Crystal record: La6Co2N (C2/m)

The starting structure is a calculated one from the Alexandria database (agm005721944).

Method
Our DFT code relaxed the cell in PBEsol, with our DFT code's soft PAW datasets, plane waves to 420 eV, Gaussian smearing of 0.1 eV. That geometry also served for the hybrid HSE06 (our DFT code) and r2SCAN (VASP). A copy was also relaxed with the machine-learned potential SevenNet-0.

Computing times, on virtual CPUs of a shared AMD EPYC server
Method | k-points | One run
PBEsol (our DFT code) | 8×8×4 | 1.9 min on 1 CPU
r2SCAN (VASP) | 8×8×4 | not given
HSE06 (our DFT code) | 8×8×4 | 73 s on 8 CPUs
SevenNet-0 | n/a | under 1 s on 1 CPU
One run is the wall time to compute the 9-atom cell from scratch, at fixed geometry with those k-points, plus any analysis of its bands, orbitals and charges, which differs between methods.

The properties listed below are for a state with no moment on Co. HSE06 tends to make a metal's bands too wide and its moments too large, so a GGA is often nearer to measurement. The density of states is a broadened average over interpolated bands, and can be 20% or more from the value at the Fermi level itself.

Structure
data_La6Co2N
_symmetry_space_group_name_H-M 'C2/m'
_symmetry_Int_Tables_number 12
_cell_length_a 14.804
_cell_length_b 3.86
_cell_length_c 8.964
_cell_angle_alpha 90
_cell_angle_beta 104.9
_cell_angle_gamma 90
loop_
_atom_site_label
_atom_site_fract_x
_atom_site_fract_y
_atom_site_fract_z
N1 0 0 0
Co1 0.6559 0 0.3193
La1 0.0196 0 0.2761
La2 0.2972 0 0.3632
La3 0.6258 0 0.0346

Properties
Property | Method and value
Formation energy (eV/atom) | PBEsol gives −0.324, SevenNet-0 gives −0.347
Volume per atom (Å³) | PBEsol gives 27.50, SevenNet-0 gives 28.04
Bulk modulus (GPa) | PBEsol gives 27
Density of states at E_F (states/eV per atom) | PBEsol gives 1.06, HSE06 gives 0.72, r2SCAN gives 0.90
Shear modulus (GPa) | PBEsol gives 9
Debye temperature from elasticity (K) | PBEsol gives 132
Highest phonon at Γ (cm⁻¹) | PBEsol gives 366, SevenNet-0 gives 260

It has no band gap in PBEsol. It has none in HSE06 either.

Stability
At 0 K, PBEsol finds no imaginary vibration at the zone centre, though SevenNet-0 finds it unstable against strain.